Relaxed structures: K3ZnH5

In K3ZnH5, one K atom in 12 (10-fold site) was replaced by Sr, Cs or Ba. All runs used one cell of 36 atoms, in which the atoms and the lattice relaxed.

Sr substituting for K (10-fold site) in K3ZnH5 (I4/mcm), 1 in 12, spin-polarized, relaxed in PBEsol (GPAW):
{"group": "P422", "cell": {"a": 7.216, "c": 11.174}, "sites": [["H", "2g", 0, 0, 0.2749], ["H", "2h", 0.5, 0.5, 0.2496], ["H", "8p", 0.1231, 0.3584, 0.5854], ["H", "8p", 0.1276, 0.3688, 0.9122], ["K", "1a", 0, 0, 0], ["K", "1c", 0.5, 0.5, 0], ["K", "1d", 0.5, 0.5, 0.5], ["K", "8p", 0.1792, 0.3259, 0.2476], ["Sr", "1b", 0, 0, 0.5], ["Zn", "2e", 0, 0.5, 0], ["Zn", "2f", 0, 0.5, 0.5]]}

Cs substituting for K (10-fold site) in K3ZnH5 (I4/mcm), 1 in 12, relaxed in PBEsol (GPAW):
{"group": "P422", "cell": {"a": 7.414, "c": 11.093}, "sites": [["Cs", "1b", 0, 0, 0.5], ["H", "2g", 0, 0, 0.2354], ["H", "2h", 0.5, 0.5, 0.2493], ["H", "8p", 0.1267, 0.3748, 0.9116], ["H", "8p", 0.127, 0.3761, 0.5895], ["K", "1a", 0, 0, 0], ["K", "1c", 0.5, 0.5, 0], ["K", "1d", 0.5, 0.5, 0.5], ["K", "8p", 0.1786, 0.3215, 0.2474], ["Zn", "2e", 0, 0.5, 0], ["Zn", "2f", 0, 0.5, 0.5]]}

Ba substituting for K (10-fold site) in K3ZnH5 (I4/mcm), 1 in 12, spin-polarized, relaxed in PBEsol (GPAW):
{"group": "P422", "cell": {"a": 7.273, "c": 11.2}, "sites": [["Ba", "1b", 0, 0, 0.5], ["H", "2g", 0, 0, 0.2566], ["H", "2h", 0.5, 0.5, 0.2481], ["H", "8p", 0.1219, 0.3603, 0.5863], ["H", "8p", 0.1277, 0.3709, 0.9125], ["K", "1a", 0, 0, 0], ["K", "1c", 0.5, 0.5, 0], ["K", "1d", 0.5, 0.5, 0.5], ["K", "8p", 0.1795, 0.326, 0.2457], ["Zn", "2e", 0, 0.5, 0], ["Zn", "2f", 0, 0.5, 0.5]]}
